Relaxed structures: ScPb2TaO6

In ScPb2TaO6, every Pb atom was replaced by Ge, Sn or Ba. Each began in the structure of ScPb2TaO6, and the atoms and the lattice relaxed within its symmetry.

ScPb2TaO6 (Amm2), relaxed in r2SCAN:
{"group": "Amm2", "cell": {"a": 8.105, "b": 5.8, "c": 5.88}, "sites": [["O", "4c", 0.2626, 0, 0.5575], ["O", "4d", 0, 0.2316, 0.7968], ["O", "4e", 0.5, 0.2491, 0.2887], ["Pb", "4c", 0.2232, 0, 0.9604], ["Sc", "2a", 0, 0, 0.5131], ["Ta", "2b", 0.5, 0, 0.4939]]}

ScGe2TaO6 (Amm2), relaxed in PBEsol:
{"group": "Amm2", "cell": {"a": 7.883, "b": 5.779, "c": 5.797}, "sites": [["Ge", "4c", 0.2018, 0, 0.9094], ["O", "4c", 0.2538, 0, 0.5858], ["O", "4d", 0, 0.2102, 0.8091], ["O", "4e", 0.5, 0.2481, 0.3029], ["Sc", "2a", 0, 0, 0.4931], ["Ta", "2b", 0.5, 0, 0.5064]]}

ScSn2TaO6 (Amm2), relaxed in r2SCAN:
{"group": "Amm2", "cell": {"a": 7.992, "b": 5.861, "c": 5.909}, "sites": [["O", "4c", 0.26, 0, 0.5724], ["O", "4d", 0, 0.2184, 0.8079], ["O", "4e", 0.5, 0.2481, 0.2962], ["Sc", "2a", 0, 0, 0.5016], ["Sn", "4c", 0.2174, 0, 0.9335], ["Ta", "2b", 0.5, 0, 0.4923]]}

ScSn2TaO6 (Amm2), relaxed in PBEsol:
{"group": "Amm2", "cell": {"a": 7.986, "b": 5.805, "c": 5.863}, "sites": [["O", "4c", 0.2597, 0, 0.5696], ["O", "4d", 0, 0.2204, 0.8061], ["O", "4e", 0.5, 0.2492, 0.7933], ["Sc", "2a", 0, 0, 0.5044], ["Sn", "4c", 0.2187, 0, 0.9388], ["Ta", "2b", 0.5, 0, 0.4939]]}

ScBa2TaO6 (Amm2), relaxed in r2SCAN:
{"group": "Amm2", "cell": {"a": 8.306, "b": 5.817, "c": 5.825}, "sites": [["Ba", "4c", 0.2291, 0, 0.017], ["O", "4c", 0.2665, 0, 0.5291], ["O", "4d", 0, 0.2494, 0.2719], ["O", "4e", 0.5, 0.2471, 0.2764], ["Sc", "2a", 0, 0, 0.5217], ["Ta", "2b", 0.5, 0, 0.5036]]}

ScBa2TaO6 (Amm2), relaxed in PBEsol:
{"group": "Amm2", "cell": {"a": 8.261, "b": 5.778, "c": 5.783}, "sites": [["Ba", "4c", 0.2284, 0, 0.0178], ["O", "4c", 0.2648, 0, 0.5275], ["O", "4d", 0, 0.2495, 0.2717], ["O", "4e", 0.5, 0.2488, 0.275], ["Sc", "2a", 0, 0, 0.5215], ["Ta", "2b", 0.5, 0, 0.5086]]}

ScBa2TaO6 (Amm2), held on the lattice of ScPb2TaO6, relaxed in r2SCAN:
{"group": "Amm2", "cell": {"a": 8.105, "b": 5.8, "c": 5.88}, "sites": [["Ba", "4c", 0.2294, 0, 0.0156], ["O", "4c", 0.2641, 0, 0.5331], ["O", "4d", 0, 0.2488, 0.2722], ["O", "4e", 0.5, 0.2461, 0.2758], ["Sc", "2a", 0, 0, 0.5218], ["Ta", "2b", 0.5, 0, 0.4989]]}

ScBa2TaO6 (Amm2), held on the lattice of ScPb2TaO6, relaxed in PBEsol:
{"group": "Amm2", "cell": {"a": 8.086, "b": 5.762, "c": 5.839}, "sites": [["Ba", "4c", 0.2287, 0, 0.016], ["O", "4c", 0.2628, 0, 0.5321], ["O", "4d", 0, 0.2489, 0.2719], ["O", "4e", 0.5, 0.2478, 0.2747], ["Sc", "2a", 0, 0, 0.5216], ["Ta", "2b", 0.5, 0, 0.5029]]}
